Crystal record: Sc2CuSn (F-43m)

This crystal was built from Li2CuSn (F-43m) by replacing Li by Sc.

How was it computed?
PBEsol: plane-wave DFT (VASP), gave the structure
PET-MAD-S 1.6: machine-learned potential, relaxed for itself
r2SCAN: meta-GGA DFT (GPAW), relaxed for itself

Computing times, on virtual CPUs of a shared Intel Xeon server
Method | k-points | One run
PBEsol (VASP) | 10×10×10 | not given
r2SCAN (GPAW) | 10×10×10 | 4.5 min on 4 CPUs
PET-MAD-S 1.6 | n/a | under 1 s on 1 CPU
One run is the wall time to compute the 4-atom cell from scratch, at fixed geometry with those k-points, plus any analysis of its bands, orbitals and charges, which differs between methods.

A machine-learned potential finds that this structure, once disturbed, distorts and gains at least 308 meV per atom. The Fermi velocity is from interpolated bands, which at times puts it 10 to 20% too low. The density of states is a broadened average over interpolated bands, and can be 20% or more from the value at the Fermi level itself.

Where are the atoms?
The crystal is cubic (F-43m). Its primitive cell in POSCAR format:
Sc2CuSn
1.0
0 3.3806 3.3806
3.3806 0 3.3806
3.3806 3.3806 0
Sc Cu Sn
2 1 1
Direct
0.5 0.5 0.5
0.75 0.75 0.75
0.25 0.25 0.25
0 0 0

What does the calculation predict?
Property | Method and value
Formation energy (eV/atom) | PBEsol gives −0.053, PET-MAD-S 1.6 gives −0.056
Volume per atom (Å³) | PBEsol gives 19.32, PET-MAD-S 1.6 gives 19.38, r2SCAN gives 19.91
Density of states at E_F (states/eV per atom) | PBEsol gives 1.87, r2SCAN gives 1.71
Highest phonon at Γ (cm⁻¹) | PBEsol gives 199, PET-MAD-S 1.6 gives 211, r2SCAN gives 201
Mean Fermi velocity (10⁵ m/s) | PBEsol gives 1.5, r2SCAN gives 1.7

It has no band gap in PBEsol, and the states at the Fermi level are mainly Sc d.

What is known of its stability?
At 0 K, PBEsol finds it unstable against strain, though PBEsol in the program GPAW finds no imaginary vibration at the zone centre.